Tetragonal Ni2ZnAl2 from first principles

The starting structure is a calculated one from the Alexandria database (agm002954315).

How was it computed?
r2SCAN: meta-GGA DFT (our DFT code), gave the structure
PBEsol: plane-wave DFT (our DFT code), relaxed for itself
PET-OMat-S: machine-learned potential, relaxed for itself
HSE06: hybrid DFT (our DFT code), relaxed for itself

Computing times, on virtual CPUs of a shared AMD EPYC server
Method | k-points | One run
r2SCAN (our DFT code) | 5×5×11 | 34 s on 1 CPU
r2SCAN (VASP) | 5×5×11 | not given
PBEsol (our DFT code) | 5×5×11 | 21 s on 1 CPU
r2SCAN (our DFT code, second run) | 5×5×11 | 68 s on 1 CPU
HSE06 (our DFT code) | 5×5×10 | 34 s on 6 CPUs
HSE12s (our DFT code) | 5×5×10 | 53 s on 4 CPUs
PET-OMat-S | n/a | under 1 s on 1 CPU
PBEsol+DMFT (w2dynamics) | 12×6×6 | not given
One run is the wall time to compute the 10-atom cell from scratch, at fixed geometry with those k-points, plus any analysis of its bands, orbitals and charges, which differs between methods. DMFT's k-points and times are for primitive cells, which can have fewer atoms, and one run covers its bands and all the iterations of its loop.

The properties listed below are for a state with no moment on Ni. HSE06 tends to make a metal's bands too wide and its moments too large, so a GGA is often nearer to measurement. The density of states is a broadened average over interpolated bands, and can be 20% or more from the value at the Fermi level itself.

What does the calculation predict?
Property | r2SCAN | PBEsol | PET-OMat-S | HSE06
Formation energy (eV/atom) | −0.445 | −0.455 | −0.441 | −0.516
Bulk modulus (GPa) | n/a | 144 | 128 | 140
Density of states within 0.4 eV of E_F (states/eV per atom) | 0.24 | 0.25 | n/a | 0.16
Shear modulus (GPa) | n/a | 72 | 61 | 81

What is known of its stability?
At 0 K, PBEsol finds no imaginary vibration at the zone centre.

Where are the atoms?
Tetragonal, P4/mbm (No. 127), with a = 6.661 Å, c = 2.869 Å
Al 4h (0.151, 0.349, 1/2)
Ni 4g (0.355, 0.145, 0)
Zn 2a (0, 0, 0)